Relaxed structures: In6P4SbAs

Biaxial strain was applied to In6P4SbAs in the (010) plane. Positive strain is tensile. Indices refer to the conventional cell of the ordered crystal (Cm). The atoms and the rest of the lattice relaxed, so that the only stress is the imposed one.

In6P4SbAs (Cm), -3% biaxial strain in the (010) plane, relaxed in r2SCAN:
{"group": "Cm", "cell": {"a": 21.548, "b": 4.375, "c": 7.188, "beta": 109.42}, "sites": [["As", "2a", 0.042, 0, 0.3718], ["In", "2a", 0.0093, 0.5, 0.5147], ["In", "2a", 0.1685, 0, 0.4972], ["In", "2a", 0.1694, 0.5, 0.0017], ["In", "2a", 0.3277, 0.5, 0.5096], ["In", "2a", 0.3309, 0, 0.9769], ["In", "2a", 0.499, 0.5, 0.9862], ["P", "2a", 0.0438, 0.5, 0.8858], ["P", "2a", 0.2048, 0.5, 0.3771], ["P", "2a", 0.2061, 0, 0.8729], ["P", "2a", 0.3736, 0.5, 0.8777], ["Sb", "2a", 0.3749, 0, 0.3783]]}

In6P4SbAs (Cm), -3% biaxial strain in the (010) plane, relaxed in PBEsol:
{"group": "Cm", "cell": {"a": 21.445, "b": 4.359, "c": 7.155, "beta": 109.41}, "sites": [["As", "2a", 0.0417, 0, 0.3712], ["In", "2a", 0.0096, 0.5, 0.5156], ["In", "2a", 0.1685, 0, 0.497], ["In", "2a", 0.1696, 0.5, 0.0017], ["In", "2a", 0.3276, 0.5, 0.5097], ["In", "2a", 0.3309, 0, 0.9765], ["In", "2a", 0.499, 0.5, 0.9851], ["P", "2a", 0.0439, 0.5, 0.8867], ["P", "2a", 0.2046, 0.5, 0.3771], ["P", "2a", 0.206, 0, 0.8729], ["P", "2a", 0.3736, 0.5, 0.8781], ["Sb", "2a", 0.375, 0, 0.3785]]}

In6P4SbAs (Cm), -3% biaxial strain in the (010) plane, relaxed in HSE06:
{"group": "Cm", "cell": {"a": 21.536, "b": 4.365, "c": 7.184, "beta": 109.45}, "sites": [["As", "2a", 0.0421, 0, 0.3721], ["In", "2a", 0.0092, 0.5, 0.5148], ["In", "2a", 0.1686, 0, 0.4975], ["In", "2a", 0.1693, 0.5, 0.0016], ["In", "2a", 0.3277, 0.5, 0.5095], ["In", "2a", 0.3309, 0, 0.977], ["In", "2a", 0.499, 0.5, 0.9863], ["P", "2a", 0.0437, 0.5, 0.8856], ["P", "2a", 0.2048, 0.5, 0.377], ["P", "2a", 0.2061, 0, 0.8731], ["P", "2a", 0.3736, 0.5, 0.8774], ["Sb", "2a", 0.3749, 0, 0.3781]]}

In6P4SbAs (Cm), -1.5% biaxial strain in the (010) plane, relaxed in r2SCAN:
{"group": "Cm", "cell": {"a": 21.881, "b": 4.323, "c": 7.299, "beta": 109.42}, "sites": [["As", "2a", 0.0427, 0, 0.3717], ["In", "2a", 0.0086, 0.5, 0.5161], ["In", "2a", 0.1682, 0, 0.4983], ["In", "2a", 0.1688, 0.5, 0.0024], ["In", "2a", 0.3274, 0.5, 0.5107], ["In", "2a", 0.3305, 0, 0.9783], ["In", "2a", 0.4987, 0.5, 0.9886], ["P", "2a", 0.044, 0.5, 0.8845], ["P", "2a", 0.2055, 0.5, 0.3757], ["P", "2a", 0.2065, 0, 0.8715], ["P", "2a", 0.3739, 0.5, 0.8756], ["Sb", "2a", 0.3753, 0, 0.3765]]}

In6P4SbAs (Cm), -1.5% biaxial strain in the (010) plane, relaxed in PBEsol:
{"group": "Cm", "cell": {"a": 21.777, "b": 4.303, "c": 7.266, "beta": 109.41}, "sites": [["As", "2a", 0.0425, 0, 0.3713], ["In", "2a", 0.0089, 0.5, 0.5172], ["In", "2a", 0.1683, 0, 0.4982], ["In", "2a", 0.169, 0.5, 0.0024], ["In", "2a", 0.3273, 0.5, 0.5108], ["In", "2a", 0.3303, 0, 0.9778], ["In", "2a", 0.4986, 0.5, 0.9878], ["P", "2a", 0.0441, 0.5, 0.8854], ["P", "2a", 0.2054, 0.5, 0.3756], ["P", "2a", 0.2064, 0, 0.8715], ["P", "2a", 0.3739, 0.5, 0.8757], ["Sb", "2a", 0.3755, 0, 0.3764]]}

In6P4SbAs (Cm), -1.5% biaxial strain in the (010) plane, relaxed in HSE06:
{"group": "Cm", "cell": {"a": 21.869, "b": 4.315, "c": 7.295, "beta": 109.45}, "sites": [["As", "2a", 0.0427, 0, 0.3719], ["In", "2a", 0.0084, 0.5, 0.516], ["In", "2a", 0.1683, 0, 0.4986], ["In", "2a", 0.1688, 0.5, 0.0023], ["In", "2a", 0.3274, 0.5, 0.5106], ["In", "2a", 0.3305, 0, 0.9784], ["In", "2a", 0.4987, 0.5, 0.9885], ["P", "2a", 0.044, 0.5, 0.8843], ["P", "2a", 0.2055, 0.5, 0.3756], ["P", "2a", 0.2066, 0, 0.8718], ["P", "2a", 0.3739, 0.5, 0.8755], ["Sb", "2a", 0.3752, 0, 0.3765]]}

In6P4SbAs (Cm), +1.5% biaxial strain in the (010) plane, relaxed in r2SCAN:
{"group": "Cm", "cell": {"a": 22.547, "b": 4.235, "c": 7.522, "beta": 109.42}, "sites": [["As", "2a", 0.0437, 0, 0.3713], ["In", "2a", 0.0074, 0.5, 0.5178], ["In", "2a", 0.1676, 0, 0.5003], ["In", "2a", 0.168, 0.5, 0.0034], ["In", "2a", 0.3268, 0.5, 0.5128], ["In", "2a", 0.3298, 0, 0.9807], ["In", "2a", 0.4984, 0.5, 0.9916], ["P", "2a", 0.0444, 0.5, 0.8819], ["P", "2a", 0.2065, 0.5, 0.374], ["P", "2a", 0.2072, 0, 0.8698], ["P", "2a", 0.3743, 0.5, 0.8724], ["Sb", "2a", 0.3758, 0, 0.3739]]}

In6P4SbAs (Cm), +1.5% biaxial strain in the (010) plane, relaxed in PBEsol:
{"group": "Cm", "cell": {"a": 22.44, "b": 4.212, "c": 7.487, "beta": 109.41}, "sites": [["As", "2a", 0.0436, 0, 0.3709], ["In", "2a", 0.0075, 0.5, 0.5185], ["In", "2a", 0.1677, 0, 0.5004], ["In", "2a", 0.1681, 0.5, 0.0036], ["In", "2a", 0.3267, 0.5, 0.5129], ["In", "2a", 0.3298, 0, 0.9804], ["In", "2a", 0.4982, 0.5, 0.9911], ["P", "2a", 0.0445, 0.5, 0.8824], ["P", "2a", 0.2064, 0.5, 0.3738], ["P", "2a", 0.2072, 0, 0.8697], ["P", "2a", 0.3743, 0.5, 0.8724], ["Sb", "2a", 0.3759, 0, 0.3738]]}

In6P4SbAs (Cm), +1.5% biaxial strain in the (010) plane, relaxed in HSE06:
{"group": "Cm", "cell": {"a": 22.535, "b": 4.232, "c": 7.517, "beta": 109.45}, "sites": [["As", "2a", 0.0436, 0, 0.3716], ["In", "2a", 0.0069, 0.5, 0.5169], ["In", "2a", 0.1677, 0, 0.5001], ["In", "2a", 0.168, 0.5, 0.0034], ["In", "2a", 0.3271, 0.5, 0.5121], ["In", "2a", 0.3302, 0, 0.9816], ["In", "2a", 0.4983, 0.5, 0.9916], ["P", "2a", 0.0443, 0.5, 0.8814], ["P", "2a", 0.2066, 0.5, 0.3742], ["P", "2a", 0.2074, 0, 0.8701], ["P", "2a", 0.3743, 0.5, 0.8725], ["Sb", "2a", 0.3755, 0, 0.3744]]}

In6P4SbAs (Cm), +3% biaxial strain in the (010) plane, relaxed in r2SCAN:
{"group": "Cm", "cell": {"a": 22.881, "b": 4.2, "c": 7.633, "beta": 109.42}, "sites": [["As", "2a", 0.0441, 0, 0.3712], ["In", "2a", 0.0069, 0.5, 0.518], ["In", "2a", 0.1674, 0, 0.501], ["In", "2a", 0.1678, 0.5, 0.0038], ["In", "2a", 0.3265, 0.5, 0.5137], ["In", "2a", 0.3297, 0, 0.9817], ["In", "2a", 0.4983, 0.5, 0.9926], ["P", "2a", 0.0445, 0.5, 0.8807], ["P", "2a", 0.2069, 0.5, 0.3736], ["P", "2a", 0.2075, 0, 0.8693], ["P", "2a", 0.3744, 0.5, 0.8712], ["Sb", "2a", 0.3759, 0, 0.3731]]}

In6P4SbAs (Cm), +3% biaxial strain in the (010) plane, relaxed in PBEsol:
{"group": "Cm", "cell": {"a": 22.772, "b": 4.173, "c": 7.598, "beta": 109.41}, "sites": [["As", "2a", 0.044, 0, 0.3707], ["In", "2a", 0.0072, 0.5, 0.5193], ["In", "2a", 0.1674, 0, 0.5013], ["In", "2a", 0.1678, 0.5, 0.004], ["In", "2a", 0.3263, 0.5, 0.5141], ["In", "2a", 0.3294, 0, 0.9812], ["In", "2a", 0.4982, 0.5, 0.9922], ["P", "2a", 0.0447, 0.5, 0.8812], ["P", "2a", 0.2069, 0.5, 0.3732], ["P", "2a", 0.2075, 0, 0.869], ["P", "2a", 0.3745, 0.5, 0.8711], ["Sb", "2a", 0.3762, 0, 0.3727]]}

In6P4SbAs (Cm), +3% biaxial strain in the (010) plane, relaxed in HSE06:
{"group": "Cm", "cell": {"a": 22.868, "b": 4.194, "c": 7.628, "beta": 109.45}, "sites": [["As", "2a", 0.0441, 0, 0.3713], ["In", "2a", 0.0068, 0.5, 0.5181], ["In", "2a", 0.1675, 0, 0.5012], ["In", "2a", 0.1678, 0.5, 0.0036], ["In", "2a", 0.3265, 0.5, 0.5138], ["In", "2a", 0.3297, 0, 0.9817], ["In", "2a", 0.4984, 0.5, 0.9924], ["P", "2a", 0.0445, 0.5, 0.8805], ["P", "2a", 0.2069, 0.5, 0.3736], ["P", "2a", 0.2076, 0, 0.8695], ["P", "2a", 0.3744, 0.5, 0.8713], ["Sb", "2a", 0.3759, 0, 0.373]]}

In6P4SbAs (Cm), +3% biaxial strain in the (010) plane, other dimensions held, relaxed in r2SCAN:
{"group": "Cm", "cell": {"a": 22.881, "b": 4.276, "c": 7.633, "beta": 109.42}, "sites": [["As", "2a", 0.0439, 0, 0.372], ["In", "2a", 0.0071, 0.5, 0.5169], ["In", "2a", 0.1677, 0, 0.5005], ["In", "2a", 0.1679, 0.5, 0.0032], ["In", "2a", 0.3268, 0.5, 0.513], ["In", "2a", 0.3299, 0, 0.9812], ["In", "2a", 0.4986, 0.5, 0.992], ["P", "2a", 0.0443, 0.5, 0.8808], ["P", "2a", 0.2067, 0.5, 0.3744], ["P", "2a", 0.2074, 0, 0.87], ["P", "2a", 0.3742, 0.5, 0.8718], ["Sb", "2a", 0.3756, 0, 0.374]]}

In6P4SbAs (Cm), +3% biaxial strain in the (010) plane, other dimensions held, relaxed in PBEsol:
{"group": "Cm", "cell": {"a": 22.772, "b": 4.255, "c": 7.598, "beta": 109.41}, "sites": [["As", "2a", 0.0438, 0, 0.3717], ["In", "2a", 0.0073, 0.5, 0.518], ["In", "2a", 0.1677, 0, 0.5008], ["In", "2a", 0.168, 0.5, 0.0033], ["In", "2a", 0.3266, 0.5, 0.5133], ["In", "2a", 0.3297, 0, 0.9805], ["In", "2a", 0.4984, 0.5, 0.9915], ["P", "2a", 0.0444, 0.5, 0.8814], ["P", "2a", 0.2066, 0.5, 0.3742], ["P", "2a", 0.2074, 0, 0.8698], ["P", "2a", 0.3742, 0.5, 0.8718], ["Sb", "2a", 0.3758, 0, 0.3737]]}

In6P4SbAs (Cm), +3% biaxial strain in the (010) plane, other dimensions held, relaxed in HSE06:
{"group": "Cm", "cell": {"a": 22.868, "b": 4.27, "c": 7.628, "beta": 109.45}, "sites": [["As", "2a", 0.4561, 0.5, 0.6278], ["In", "2a", 0.0014, 0, 0.0081], ["In", "2a", 0.17, 0.5, 0.0187], ["In", "2a", 0.1732, 0, 0.4871], ["In", "2a", 0.3321, 0, 0.9969], ["In", "2a", 0.3322, 0.5, 0.4993], ["In", "2a", 0.4931, 0, 0.4831], ["P", "2a", 0.1258, 0, 0.1282], ["P", "2a", 0.2925, 0.5, 0.1298], ["P", "2a", 0.2933, 0, 0.6256], ["P", "2a", 0.4558, 0, 0.1194], ["Sb", "2a", 0.1245, 0.5, 0.626]]}
